Relaxed structures: Co2NiCu

One point defect at a time was put into Co2NiCu: Co vacancy (site 1 of 2); Co vacancy (site 2 of 2). The perfect cell has 32 atoms. Its lattice was held, and the atoms relaxed.

Co2NiCu (I-4m2), spin-polarized, relaxed in r2SCAN:
{"group": "I-4m2", "cell": {"a": 3.63, "c": 6.63}, "sites": [["Co", "2b", 0, 0, 0.5], ["Co", "2d", 0, 0.5, 0.75], ["Cu", "2a", 0, 0, 0], ["Ni", "2c", 0, 0.5, 0.25]]}

A neutral Co vacancy (site 1 of 2) in Co2NiCu (I-4m2), 32-atom cell, spin-polarized, relaxed in r2SCAN:
{"group": "I-4m2", "cell": {"a": 7.26, "c": 13.26}, "sites": [["Co", "2c", 0, 0.5, 0.25], ["Co", "4e", 0, 0, 0.2491], ["Co", "8g", 0.2479, 0.2479, 0], ["Co", "8i", 0, 0.2466, 0.1247], ["Co", "8i", 0, 0.2467, 0.6252], ["Cu", "8i", 0, 0.2511, 0.3756], ["Cu", "8i", 0, 0.2593, 0.8704], ["Ni", "2a", 0, 0, 0], ["Ni", "2b", 0, 0, 0.5], ["Ni", "4f", 0, 0.5, 0.501], ["Ni", "8h", 0.2483, 0.2517, 0.25]]}

A neutral Co vacancy (site 1 of 2) in Co2NiCu (I-4m2), 32-atom cell, spin-polarized, relaxed in PBEsol:
{"group": "I-4m2", "cell": {"a": 7.021, "c": 13.79}, "sites": [["Co", "2c", 0, 0.5, 0.25], ["Co", "4e", 0, 0, 0.2493], ["Co", "8g", 0.2486, 0.2486, 0], ["Co", "8i", 0, 0.2448, 0.6247], ["Co", "8i", 0, 0.2462, 0.1252], ["Cu", "8i", 0, 0.2523, 0.3751], ["Cu", "8i", 0, 0.2585, 0.8719], ["Ni", "2a", 0, 0, 0], ["Ni", "2b", 0, 0, 0.5], ["Ni", "4f", 0, 0.5, 0.501], ["Ni", "8h", 0.2491, 0.2509, 0.75]]}

A neutral Co vacancy (site 2 of 2) in Co2NiCu (I-4m2), 32-atom cell, spin-polarized, relaxed in r2SCAN:
{"group": "I-4m2", "cell": {"a": 7.26, "c": 13.26}, "sites": [["Co", "2a", 0, 0, 0], ["Co", "4f", 0, 0.5, 0.0019], ["Co", "8h", 0.2497, 0.2503, 0.25], ["Co", "8i", 0, 0.2444, 0.6229], ["Co", "8i", 0, 0.2495, 0.1241], ["Cu", "2c", 0, 0.5, 0.25], ["Cu", "2d", 0, 0.5, 0.75], ["Cu", "4e", 0, 0, 0.2483], ["Cu", "8g", 0.2486, 0.2486, 0.5], ["Ni", "8i", 0, 0.2453, 0.3746], ["Ni", "8i", 0, 0.2533, 0.8751]]}

A neutral Co vacancy (site 2 of 2) in Co2NiCu (I-4m2), 32-atom cell, spin-polarized, relaxed in PBEsol:
{"group": "I-4m2", "cell": {"a": 7.021, "c": 13.79}, "sites": [["Co", "2d", 0, 0.5, 0.75], ["Co", "4e", 0, 0, 0.2488], ["Co", "8g", 0.2499, 0.2499, 0.5], ["Co", "8i", 0, 0.249, 0.8739], ["Co", "8i", 0, 0.2506, 0.3758], ["Cu", "2a", 0, 0, 0], ["Cu", "2b", 0, 0, 0.5], ["Cu", "4f", 0, 0.5, 0.5008], ["Cu", "8h", 0.2457, 0.2543, 0.25], ["Ni", "8i", 0, 0.2494, 0.626], ["Ni", "8i", 0, 0.2548, 0.1257]]}
